Relaxed structures: MnP

The outermost plane of P on both faces of a (100) film of MnP was replaced by B, As or Te. The film has 12 atoms in its cell. They relaxed, at the in-plane lattice that an earlier step gave it.

A (100) film of MnP, about 8 Å thick, relaxed in LDA (GPAW):
12
Lattice="2.8887 0 0 0 5.7863 0 0 0 20.1987" pbc="T T F"
P 2.167 5.435 6.611
Mn 2.167 1.73 7.541
Mn 0.722 3.969 7.52
P 0.722 0.339 8.452
P 2.167 3.253 9.124
Mn 2.167 1.147 10.093
Mn 0.722 4.639 10.105
P 0.722 2.533 11.074
P 2.167 5.448 11.747
Mn 2.167 1.818 12.678
Mn 0.722 4.056 12.658
P 0.722 0.351 13.587

A (100) film of MnP, about 8 Å thick, with B for the outermost P, spin-polarized, relaxed in LDA (GPAW):
12
Lattice="2.8887 0 0 0 5.7863 0 0 0 19.976" pbc="T T F"
B 2.167 5.405 7.019
Mn 2.167 1.72 7.45
Mn 0.722 3.985 7.459
P 0.722 0.292 8.24
P 2.167 3.249 9.037
Mn 2.167 1.127 9.949
Mn 0.722 4.659 10.027
P 0.722 2.537 10.939
P 2.167 5.494 11.736
Mn 2.167 1.801 12.517
Mn 0.722 4.066 12.526
B 0.722 0.381 12.957

A (100) film of MnP, about 8 Å thick, with As for the outermost P, spin-polarized, relaxed in LDA (GPAW) (doubtful):
12
Lattice="2.8887 0 0 0 5.7863 0 0 0 19.976" pbc="T T F"
As 2.167 5.398 6.258
Mn 2.167 1.766 7.411
Mn 0.722 3.906 7.423
P 0.722 0.326 8.33
P 2.167 3.263 9.029
Mn 2.167 1.137 9.962
Mn 0.722 4.649 10.014
P 0.722 2.523 10.947
P 2.167 5.46 11.646
Mn 2.167 1.88 12.553
Mn 0.722 4.02 12.565
As 0.722 0.388 13.718

A (100) film of MnP, about 8 Å thick, with Te for the outermost P, spin-polarized, relaxed in LDA (GPAW):
12
Lattice="2.8887 0 0 0 5.7863 0 0 0 19.976" pbc="T T F"
Te 2.167 5.467 5.565
Mn 2.167 1.674 7.331
Mn 0.722 4.078 7.338
P 0.722 0.386 8.401
P 2.167 3.241 8.919
Mn 2.167 1.148 9.996
Mn 0.722 4.638 9.98
P 0.722 2.545 11.057
P 2.167 5.4 11.575
Mn 2.167 1.709 12.638
Mn 0.722 4.113 12.645
Te 0.722 0.319 14.411
